Relaxed structures: Bi2O2ClBr

In a sheet of Bi2O2ClBr, every Bi atom was replaced by As or Sb. Each began in the structure of Bi2O2ClBr, and the atoms and the in-plane lattice relaxed within its symmetry.

A sheet of Bi2O2ClBr, relaxed in PBEsol (GPAW):
12
Lattice="7.7272 0 0 0 3.8663 0 0 0 18.5657" pbc="T T F"
Br 4.825 0.967 6.436
Cl 0.971 0.967 6.66
Bi 2.888 2.9 8.021
Bi 6.771 2.9 8.01
O 2.899 0.967 9.297
O 6.76 0.967 9.269
O 0.967 2.9 9.297
O 4.828 2.9 9.269
Bi 4.84 0.967 10.545
Bi 0.956 0.967 10.555
Cl 6.756 2.9 11.906
Br 2.902 2.9 12.13

A sheet of As2O2ClBr, unstable to distortion according to a learned potential, relaxed in PBEsol (GPAW):
12
Lattice="8.0993 0 0 0 3.46 0 0 0 18.0913" pbc="T T F"
Br 5.328 0.865 6.322
Cl 1.315 0.865 6.512
As 2.566 2.595 7.911
As 6.631 2.595 7.88
O 1.115 2.595 9.036
O 5.168 2.595 9.002
O 2.931 0.865 9.089
O 6.984 0.865 9.055
As 1.468 0.865 10.211
As 5.533 0.865 10.181
Cl 6.784 2.595 11.579
Br 2.772 2.595 11.77

A sheet of Sb2O2ClBr, unstable to distortion according to a learned potential, relaxed in PBEsol (GPAW):
12
Lattice="7.5058 0 0 0 3.7573 0 0 0 18.3708" pbc="T T F"
Br 4.689 0.939 6.397
Cl 0.944 0.939 6.622
Sb 2.804 2.818 7.966
Sb 6.573 2.818 7.956
O 2.817 0.939 9.199
O 6.563 0.939 9.171
O 0.942 2.818 9.2
O 4.689 2.818 9.172
Sb 0.932 0.939 10.414
Sb 4.702 0.939 10.405
Cl 6.562 2.818 11.749
Br 2.816 2.818 11.974
